Trigonal HfTi2Pt9 from first principles

This crystal was modelled from TiPt3 (Pm-3m) by replacing 33.3% of the Ti by Hf in an ordered pattern.

Method
The geometry is from r2SCAN (our DFT code, 500 eV cutoff) under symmetry constraints. Values from the hybrid HSE06 (our DFT code), PBEsol (our DFT code) and the machine-learned potential MACE-MPA-0 follow a separate relaxation.

Computing times, on virtual CPUs of a shared Intel Xeon server
Method | k-points | One run
r2SCAN (our DFT code) | 7×7×5 | 2.6 min on 1 CPU
PBEsol (our DFT code) | 7×7×5 | 1.7 min on 1 CPU
r2SCAN-L (VASP) | 7×7×5 | not given
r2SCAN+SOC (our DFT code) | 7×7×5 | 2.4 min on 6 CPUs
HSE06 (our DFT code) | 7×7×5 | 96 s on 12 CPUs
MACE-MPA-0 | n/a | under 1 s on 1 CPU
PBEsol+DMFT (w2dynamics) | 8×8×6 | not given
One run is the wall time to compute the 12-atom cell from scratch, at fixed geometry with those k-points, plus any analysis of its bands, orbitals and charges, which differs between methods. DMFT's k-points and times are for primitive cells, which can have fewer atoms, and one run covers its bands and all the iterations of its loop.

HSE06 tends to make a metal's bands too wide and its moments too large, so a GGA is often nearer to measurement. The density of states is a broadened average over interpolated bands, and can be 20% or more from the value at the Fermi level itself.

Structure
{"space_group": "P-3m1 (No. 164)", "abc_angstrom": [5.59, 5.59, 6.839], "angles": [90, 90, 120], "sites": [["Hf", "1a", 0, 0, 0], ["Ti", "2d", 0.6667, 0.3333, 0.3316], ["Pt", "3e", 0, 0.5, 0], ["Pt", "6i", 0.1682, 0.3363, 0.3368]]}

Properties
Property | r2SCAN | HSE06 | PBEsol | MACE-MPA-0
Formation energy (eV/atom) | −0.988 | −1.085 | −0.946 | −0.931
Volume per atom (Å³) | 15.42 | 15.31 | 15.17 | 15.67
Bulk modulus (GPa) | n/a | n/a | 263 | 249
Density of states within 0.4 eV of E_F (states/eV per atom) | 0.54 | 0.31 | 0.60 | n/a
Shear modulus (GPa) | n/a | n/a | 122 | 108
Debye temperature from elasticity (K) | n/a | n/a | 345 | 326

It has no band gap in r2SCAN, and the states at the Fermi level are mainly Ti d and Pt d. It has none in HSE06 either. Dynamical mean-field theory (PBEsol+DMFT in w2dynamics; U = 3.7 eV and J = 0.57 eV on Ti d) describes the paramagnet at 600 K. Such results depend on U and J. The paramagnet is a Fermi liquid. It has a mass enhancement of 1.1 and no large unscreened d moment.

Stability
At 0 K, r2SCAN finds no imaginary vibration at the zone centre. Its r2SCAN energy of mixing from TiPt3 and HfPt3 in the Pm-3m structure is +8 meV/atom.